Tetragonal Cu2VTe4 from first principles

Cu2VTe4 was modelled from Cu2VS4 (P-42m) by replacing S by Te.

How was it computed?
Our DFT code relaxed the cell in r2SCAN+D3(BJ), with our DFT code's soft PAW datasets, plane waves to 500 eV, Gaussian smearing of 0.1 eV. That geometry also served for the hybrid HSEsol (our DFT code). A copy was also relaxed with the hybrid HSE06+D3(BJ) (our DFT code) and rVV10 (our DFT code).

Computing times, on virtual CPUs of a shared AMD EPYC server
Method | k-points | One run
r2SCAN+D3(BJ) (our DFT code) | 7×7×8 | 1.9 min on 1 CPU
r2SCAN+D3(BJ) (VASP) | 7×7×8 | not given
rVV10 (our DFT code) | 7×7×8 | 71 s on 1 CPU
r2SCAN (our DFT code) | 7×7×8 | 65 s on 1 CPU
SCAN+rVV10 (VASP) | 7×7×8 | not given
HSEsol (our DFT code) | 6×6×7 | 94 s on 8 CPUs
HSE06+D3(BJ) (our DFT code) | 6×6×7 | 53 s on 8 CPUs
PBEsol+DMFT (w2dynamics) | 6×6×6 | not given
One run is the wall time to compute the 7-atom cell from scratch, at fixed geometry with those k-points, plus any analysis of its bands, orbitals and charges, which differs between methods. DMFT's k-points and times are for primitive cells, which can have fewer atoms, and one run covers its bands and all the iterations of its loop.

HSE06+D3(BJ) (our DFT code): In tests on layered crystals, this functional made a layer's own lattice about 1% too small, and put the layers about 3% too close. HSE06+D3(BJ) tends to make a metal's bands too wide and its moments too large, so a GGA is often nearer to measurement. HSEsol tends to make a metal's bands too wide and its moments too large, so a GGA is often nearer to measurement. HSEsol is HSE06's screened hybrid on PBEsol in place of PBE. The density of states is a broadened average over interpolated bands, and can be 20% or more from the value at the Fermi level itself.

Where are the atoms?
The crystal is tetragonal (P-42m). Its primitive cell in fractional coordinates:
a, b, c = 5.722, 5.722, 5.866 Å; α, β, γ = 90°, 90°, 90°
Te 0.2432 0.2432 0.2646
Te 0.2432 0.7568 0.7354
Te 0.7568 0.7568 0.2646
Te 0.7568 0.2432 0.7354
V 0 0 0
Cu 0.5 0 0
Cu 0 0.5 0

What does the calculation predict?
Property | r2SCAN+D3(BJ) | HSE06+D3(BJ) | rVV10 | HSEsol
Formation energy (eV/atom) | −0.155 | −0.077 | −0.105 | n/a
Volume per atom (Å³) | 27.44 | 25.28 | 28.44 | n/a
Bulk modulus (GPa) | n/a | n/a | 25 | n/a
Density of states within 0.4 eV of E_F (states/eV per atom) | 0.64 | 0.48 | 0.69 | 0.51
Shear modulus (GPa) | n/a | n/a | 9 | n/a

It has no band gap in r2SCAN+D3(BJ). It has none in HSEsol or HSE06+D3(BJ) either. Dynamical mean-field theory (PBEsol+DMFT in w2dynamics; U = 4.9 eV and J = 0.64 eV on V d; a static U of 2 eV on Te p) describes the paramagnet at 600 K. Such results depend on U and J, and some true Mott insulators stay metals. The paramagnet is a Fermi liquid. It has a mass enhancement of 1.0 and no large unscreened d moment.

What is known of its stability?
At 0 K, r2SCAN+D3(BJ) finds no imaginary vibration at the zone centre.